Relaxed structures: Bi

In pure Bi, every Bi atom was replaced by Si, As or In. Each began in the structure of Bi, and the atoms and the lattice relaxed within its symmetry.

Bi (Pm-3m), unstable to distortion according to a learned potential, relaxed in r2SCAN+D4 (VASP):
{"group": "Pm-3m", "cell": {"a": 3.241}, "sites": [["Bi", "1a", 0, 0, 0]]}

Bi (Pm-3m), unstable to distortion according to a learned potential, relaxed in LDA (CP2K):
{"group": "Pm-3m", "cell": {"a": 3.201}, "sites": [["Bi", "1a", 0, 0, 0]]}

Si (Pm-3m), unstable to distortion according to a learned potential, relaxed in r2SCAN+D4 (VASP):
{"group": "Pm-3m", "cell": {"a": 2.516}, "sites": [["Si", "1a", 0, 0, 0]]}

As (Pm-3m), unstable to distortion according to a learned potential, relaxed in r2SCAN+D4 (VASP):
{"group": "Pm-3m", "cell": {"a": 2.693}, "sites": [["As", "1a", 0, 0, 0]]}

In (Pm-3m), unstable to distortion according to a learned potential, relaxed in PBEsol (GPAW):
{"group": "Pm-3m", "cell": {"a": 3.001}, "sites": [["In", "1a", 0, 0, 0]]}

In (Pm-3m), unstable to distortion according to a learned potential, relaxed in PBE (Quantum ESPRESSO):
{"group": "Pm-3m", "cell": {"a": 3.091}, "sites": [["In", "1a", 0, 0, 0]]}

In (Pm-3m), unstable to distortion according to a learned potential, relaxed in r2SCAN+D4 (VASP):
{"group": "Pm-3m", "cell": {"a": 3.032}, "sites": [["In", "1a", 0, 0, 0]]}
